Relaxed structures: In2Al5P4As3

One point defect at a time was put into In2Al5P4As3: As vacancy (site 1 of 3); P-on-As antisite (site 1 of 3); Al-on-As antisite (site 3 of 3). The perfect cell has 42 atoms. Its lattice was held, and the atoms relaxed.

A neutral As vacancy (site 1 of 3) in In2Al5P4As3 (R3m), 42-atom cell, spin-polarized, relaxed in r2SCAN:
41
Lattice="-6.0152 -3.4729 0 -6.0152 3.4729 0 2.0051 -1.1576 -23.0745" pbc="T T T"
Al -4.056 -4.595 -23.044
Al -6.069 -1.136 -23.044
Al -2.075 -1.117 -23.039
P -10.056 -1.125 -20.65
P -6.059 -1.148 -20.65
P -2.04 -1.138 -20.647
Al -8.051 0.02 -19.909
Al -4.046 0.021 -19.927
Al -0.033 0.017 -19.909
As -8.025 0.006 -17.457
As -4.019 0.005 -17.472
As -0.007 0.002 -17.457
In -4.015 -2.309 -16.382
In -6.016 1.158 -16.375
In -2.013 1.159 -16.382
P -3.985 -2.327 -13.811
P -5.986 1.141 -13.808
P -1.982 1.142 -13.811
Al -9.996 -1.169 -13.078
Al -5.99 -1.177 -13.078
Al -1.973 -1.176 -13.083
P -9.979 -1.178 -10.684
P -5.975 -1.188 -10.684
P -1.954 -1.187 -10.693
Al -3.962 -0.028 -9.979
Al -7.968 -0.022 -9.935
Al 0.045 -0.034 -9.935
As -3.917 -0.054 -7.521
As -7.95 -0.034 -7.446
As 0.065 -0.044 -7.446
Al -5.896 1.089 -6.677
Al -3.948 -2.341 -6.628
Al -1.952 1.116 -6.628
As -4.037 -2.25 -4.183
As -2.075 1.148 -4.183
In -6.109 -0.715 -3.34
In -4.44 2.175 -3.34
In -7.719 2.141 -3.188
P -6.07 -1.102 -0.732
P -4.086 2.335 -0.732
P -2.056 -1.128 -0.637

A neutral As vacancy (site 1 of 3) in In2Al5P4As3 (R3m), 42-atom cell, spin-polarized, relaxed in PBEsol:
41
Lattice="-6.0049 -3.4669 0 -6.0049 3.4669 0 2.0016 -1.1556 -23.0034" pbc="T T T"
P -6.015 -1.161 -20.606
P -1.994 -1.16 -20.608
P -10.009 -1.144 -20.606
Al -8.007 0.001 -19.87
Al -4.004 0.001 -19.894
Al -0.001 0 -19.87
As -8.004 0.001 -17.407
As -4.003 0 -17.426
As 0.001 -0.002 -17.407
In -4.003 -2.307 -16.332
In -6 1.153 -16.326
In -2.005 1.153 -16.332
P -4.001 -2.311 -13.766
P -6.002 1.154 -13.759
P -2.001 1.154 -13.766
Al -10.004 -1.155 -13.036
Al -6.003 -1.16 -13.036
Al -2.001 -1.156 -13.037
P -10.001 -1.154 -10.636
P -6.002 -1.163 -10.636
P -2.002 -1.155 -10.638
Al -7.995 0.004 -9.901
Al -4.008 0.003 -9.908
Al 0.002 -0.012 -9.901
As -6.003 -3.447 -7.41
As -8.023 -0.012 -7.41
As -3.979 -0.014 -7.42
Al -5.997 1.151 -6.734
Al -4.001 -2.311 -6.52
Al -2.001 1.153 -6.52
As -4.006 -2.299 -4.098
As -2.013 1.152 -4.098
In -6.018 -0.698 -3.319
In -7.614 2.084 -3.308
In -4.407 2.094 -3.319
P -1.984 -1.166 -0.726
P -6.008 -1.133 -0.732
P -4.025 2.302 -0.732
Al -8.008 0 -0.003
Al -4.007 0.002 -0.006
Al -0.001 0.001 -0.003

A neutral P-on-As antisite (site 1 of 3) in In2Al5P4As3 (R3m), 42-atom cell, relaxed in r2SCAN:
42
Lattice="-6.0152 -3.4729 0 -6.0152 3.4729 0 2.0051 -1.1576 -23.0745" pbc="T T T"
Al -10.025 -1.156 -23.012
Al -6.016 -1.158 -23.012
Al -2.004 -1.158 -23.012
P -10.025 -1.155 -20.63
P -6.017 -1.159 -20.63
P -2.003 -1.159 -20.63
Al -8.02 0 -19.894
Al -4.01 0 -19.899
Al 0 0 -19.894
As -8.02 0 -17.453
As -4.011 0 -17.456
As 0 -0.001 -17.453
In -4.01 -2.315 -16.375
In -6.014 1.157 -16.373
In -2.006 1.157 -16.375
P -4.01 -2.315 -13.818
P -6.015 1.158 -13.814
P -2.005 1.158 -13.818
Al -10.024 -1.157 -13.088
Al -6.015 -1.159 -13.088
Al -2.006 -1.157 -13.088
P -10.022 -1.156 -10.706
P -6.015 -1.161 -10.706
P -2.008 -1.156 -10.706
Al -8.015 0.003 -9.968
Al -4.015 0.003 -9.968
Al 0 -0.006 -9.968
As -8.011 0.005 -7.505
As -4.02 0.005 -7.505
As 0 -0.011 -7.505
Al -4.01 -2.315 -6.702
Al -2.005 1.158 -6.702
Al -6.015 1.158 -6.636
As -4.01 -2.315 -4.266
P -6.015 1.158 -4.266
As -2.005 1.158 -4.266
In -1.964 -1.182 -3.227
In -6.015 -1.109 -3.227
In -4.052 2.291 -3.227
P -6.015 -1.152 -0.667
P -2 -1.161 -0.667
P -4.015 2.312 -0.667

A neutral P-on-As antisite (site 1 of 3) in In2Al5P4As3 (R3m), 42-atom cell, relaxed in PBEsol:
42
Lattice="-6.0049 -3.4669 0 -6.0049 3.4669 0 2.0016 -1.1556 -23.0034" pbc="T T T"
Al -10.008 -1.154 -22.944
Al -6.006 -1.157 -22.944
Al -2 -1.157 -22.944
P -10.008 -1.153 -20.565
P -6.007 -1.157 -20.565
P -2 -1.157 -20.565
Al -8.006 0 -19.837
Al -4.004 0 -19.843
Al 0 0 -19.837
As -8.006 0 -17.395
As -4.004 0 -17.4
As 0 -0.001 -17.395
In -4.003 -2.31 -16.322
In -6.004 1.155 -16.318
In -2.002 1.155 -16.322
P -4.003 -2.311 -13.777
P -6.005 1.156 -13.773
P -2.002 1.156 -13.777
Al -10.007 -1.155 -13.054
Al -6.005 -1.157 -13.054
Al -2.003 -1.155 -13.054
P -10.004 -1.154 -10.676
P -6.005 -1.16 -10.676
P -2.005 -1.154 -10.676
Al -8.001 0.003 -9.944
Al -4.009 0.003 -9.945
Al 0 -0.007 -9.944
As -7.996 0.006 -7.483
As -4.014 0.006 -7.483
As 0 -0.012 -7.483
Al -4.003 -2.311 -6.681
Al -2.002 1.156 -6.681
Al -6.005 1.156 -6.609
As -4.003 -2.311 -4.246
P -6.005 1.156 -4.242
As -2.002 1.156 -4.246
In -1.959 -1.18 -3.211
In -6.005 -1.106 -3.211
In -4.046 2.287 -3.211
P -1.996 -1.159 -0.663
P -6.005 -1.15 -0.664
P -4.008 2.308 -0.664

A neutral Al-on-As antisite (site 3 of 3) in In2Al5P4As3 (R3m), 42-atom cell, relaxed in r2SCAN:
42
Lattice="-6.0152 -3.4729 0 -6.0152 3.4729 0 2.0051 -1.1576 -23.0745" pbc="T T T"
Al -5.992 -1.171 -23.061
Al -2.005 -1.129 -23.059
Al -4.035 2.301 -23.059
P -5.982 -1.177 -20.7
P -2.005 -1.117 -20.697
P -4.046 2.295 -20.697
Al -8.022 0.001 -20.129
Al -6.015 -3.471 -19.913
Al -4.012 -0.002 -19.913
Al -8.009 -0.007 -17.68
As -6.01 -3.452 -17.407
As -4.025 -0.015 -17.407
In -3.908 -2.374 -16.259
In -8.042 -2.208 -16.27
In -6.119 1.123 -16.27
P -4.016 -2.312 -13.726
P -2.004 1.142 -13.732
P -6.002 1.165 -13.732
Al -10.016 -1.157 -13.024
Al -6.021 -1.154 -13.03
Al -2.001 -1.167 -13.024
P -10.022 -1.157 -10.661
P -6.015 -1.158 -10.666
P -2.004 -1.161 -10.661
Al -4.009 0 -9.951
Al 0 -0.001 -9.951
Al -8.017 -0.002 -9.945
As -8.017 -0.002 -7.503
As -4.01 0.002 -7.508
As -0.001 -0.001 -7.508
Al -4.01 -2.315 -6.716
Al -6.014 1.158 -6.702
Al -2.005 1.156 -6.702
As -4.01 -2.316 -4.3
As -6.015 1.157 -4.28
As -2.005 1.158 -4.28
In -6.008 -1.162 -3.225
In -2.012 -1.162 -3.226
In -10.025 -1.15 -3.226
P -6 -1.167 -0.69
P -2.021 -1.166 -0.691
P -10.026 -1.139 -0.691

A neutral Al-on-As antisite (site 3 of 3) in In2Al5P4As3 (R3m), 42-atom cell, relaxed in PBEsol:
42
Lattice="-6.0049 -3.4669 0 -6.0049 3.4669 0 2.0016 -1.1556 -23.0034" pbc="T T T"
Al -5.978 -1.171 -22.987
Al -2.002 -1.124 -22.986
Al -4.03 2.296 -22.986
P -5.967 -1.177 -20.63
P -2.002 -1.111 -20.628
P -4.042 2.289 -20.628
Al -8.007 0 -20.097
Al -6.005 -3.466 -19.837
Al -4.004 0 -19.837
Al -7.999 -0.004 -17.65
As -6.002 -3.459 -17.337
As -4.009 -0.006 -17.337
In -3.89 -2.377 -16.214
In -8.016 -2.187 -16.217
In -6.117 1.101 -16.217
P -4.012 -2.306 -13.689
P -2.001 1.142 -13.69
P -5.993 1.162 -13.69
Al -9.999 -1.152 -12.995
Al -6.013 -1.151 -12.998
Al -2 -1.166 -12.995
P -10.006 -1.154 -10.633
P -6.005 -1.156 -10.635
P -2.002 -1.159 -10.633
Al -8.004 -0.001 -9.927
Al -4.003 0.001 -9.934
Al -0.001 -0.001 -9.934
As -8.004 -0.001 -7.484
As -4.004 0.004 -7.489
As -0.003 -0.001 -7.489
Al -4.005 -2.31 -6.702
Al -6.004 1.156 -6.682
Al -2.002 1.155 -6.682
As -4.003 -2.311 -4.284
As -6.005 1.156 -4.258
As -2.002 1.156 -4.258
In -5.996 -1.161 -3.203
In -2.011 -1.161 -3.203
In -10.008 -1.145 -3.203
P -5.986 -1.167 -0.682
P -2.021 -1.166 -0.682
P -10.008 -1.134 -0.682
